Relaxed structures: Mg2PdO3

Shear strain was applied to Mg2PdO3 between [100] and [010]. The strain is the decrease of the right angle between them, in hundredths of a radian. Indices refer to the conventional cell of the ordered crystal (Immm). On the cubic axes of the simpler crystal in which Mg and Pd aren't told apart, [010] is of the type <100> and [100] is of the type <110>. Only the atoms relaxed in the strained cells.

Mg2PdO3 (Immm), relaxed in vdW-DF (SIESTA):
{"group": "Immm", "cell": {"a": 3.128, "b": 4.407, "c": 9.489}, "sites": [["Mg", "4i", 0, 0, 0.3344], ["O", "2d", 0, 0.5, 0], ["O", "4j", 0, 0.5, 0.3157], ["Pd", "2a", 0, 0, 0]]}

Mg2PdO3 (Immm), +2.25% shear strain between [100] and [010], relaxed in r2SCAN (VASP):
{"group": "C2/m", "cell": {"a": 5.205, "b": 9.25, "c": 3.036, "beta": 124.38}, "sites": [["Mg", "4g", 0, 0.3341, 0], ["O", "2d", 0, 0.5, 0.5], ["O", "4h", 0, 0.1842, 0.5], ["Pd", "2a", 0, 0, 0]]}

Mg2PdO3 (Immm), +2.25% shear strain between [100] and [010], relaxed in PBEsol (VASP):
{"group": "C2/m", "cell": {"a": 5.202, "b": 9.217, "c": 3.037, "beta": 124.42}, "sites": [["Mg", "4g", 0, 0.335, 0], ["O", "2d", 0, 0.5, 0.5], ["O", "4h", 0, 0.1823, 0.5], ["Pd", "2a", 0, 0, 0]]}

Mg2PdO3 (Immm), +2.25% shear strain between [100] and [010], relaxed in vdW-DF (SIESTA):
{"group": "C2/m", "cell": {"a": 5.347, "b": 9.489, "c": 3.128, "beta": 124.49}, "sites": [["Mg", "4g", 0, 0.3343, 0], ["O", "2d", 0, 0.5, 0.5], ["O", "4h", 0, 0.1843, 0.5], ["Pd", "2a", 0, 0, 0]]}

Mg2PdO3 (Immm), +4.5% shear strain between [100] and [010], relaxed in r2SCAN (VASP):
{"group": "C2/m", "cell": {"a": 5.149, "b": 9.25, "c": 3.036, "beta": 123.51}, "sites": [["Mg", "4g", 0, 0.3342, 0], ["O", "2d", 0, 0.5, 0.5], ["O", "4h", 0, 0.1841, 0.5], ["Pd", "2a", 0, 0, 0]]}

Mg2PdO3 (Immm), +4.5% shear strain between [100] and [010], relaxed in PBEsol (VASP):
{"group": "C2/m", "cell": {"a": 5.146, "b": 9.217, "c": 3.038, "beta": 123.56}, "sites": [["Mg", "4g", 0, 0.335, 0], ["O", "2d", 0, 0.5, 0.5], ["O", "4h", 0, 0.1822, 0.5], ["Pd", "2a", 0, 0, 0]]}

Mg2PdO3 (Immm), +4.5% shear strain between [100] and [010], relaxed in vdW-DF (SIESTA):
{"group": "C2/m", "cell": {"a": 5.29, "b": 9.489, "c": 3.128, "beta": 123.63}, "sites": [["Mg", "4g", 0, 0.3344, 0], ["O", "2d", 0, 0.5, 0.5], ["O", "4h", 0, 0.1843, 0.5], ["Pd", "2a", 0, 0, 0]]}

Mg2PdO3 (Immm), +6.75% shear strain between [100] and [010], relaxed in r2SCAN (VASP):
{"group": "C2/m", "cell": {"a": 5.094, "b": 9.25, "c": 3.037, "beta": 122.64}, "sites": [["Mg", "4g", 0, 0.3343, 0], ["O", "2d", 0, 0.5, 0.5], ["O", "4h", 0, 0.184, 0.5], ["Pd", "2a", 0, 0, 0]]}

Mg2PdO3 (Immm), +6.75% shear strain between [100] and [010], relaxed in PBEsol (VASP):
{"group": "C2/m", "cell": {"a": 5.091, "b": 9.217, "c": 3.039, "beta": 122.69}, "sites": [["Mg", "4g", 0, 0.3351, 0], ["O", "2d", 0, 0.5, 0.5], ["O", "4h", 0, 0.1821, 0.5], ["Pd", "2a", 0, 0, 0]]}

Mg2PdO3 (Immm), +6.75% shear strain between [100] and [010], relaxed in vdW-DF (SIESTA):
{"group": "C2/m", "cell": {"a": 5.233, "b": 9.489, "c": 3.129, "beta": 122.76}, "sites": [["Mg", "4g", 0, 0.3346, 0], ["O", "2d", 0, 0.5, 0.5], ["O", "4h", 0, 0.1842, 0.5], ["Pd", "2a", 0, 0, 0]]}
